Relaxed structures: SiGe

In SiGe, one Si atom in 16 (next to 4 Si) was replaced by B, Mg or Ga. All runs used one cell of 32 atoms, in which the atoms and the lattice relaxed.

Mg substituting for Si (next to 4 Si) in SiGe (P-6m2), 1 in 16, relaxed in PBE (GPAW):
{"group": "P3m1", "cell": {"a": 7.925, "c": 13.211}, "sites": [["Ge", "1a", 0, 0, 0.3324], ["Ge", "1a", 0, 0, 0.6663], ["Ge", "1b", "1/3", "2/3", 0.4061], ["Ge", "1b", "1/3", "2/3", 0.5966], ["Ge", "3d", 0.3283, 0.1642, 0.5923], ["Ge", "3d", 0.33, 0.165, 0.4049], ["Ge", "3d", 0.5014, 0.0028, 0.3383], ["Ge", "3d", 0.5038, 0.0076, 0.6616], ["Mg", "1b", "1/3", "2/3", 0.9097], ["Si", "1a", 0, 0, 0.1468], ["Si", "1a", 0, 0, 0.8518], ["Si", "1b", "1/3", "2/3", 0.1016], ["Si", "3d", 0.0013, 0.5006, 0.1537], ["Si", "3d", 0.3347, 0.1674, 0.91], ["Si", "3d", 0.3361, 0.168, 0.0926], ["Si", "3d", 0.5116, 0.0233, 0.8429]]}
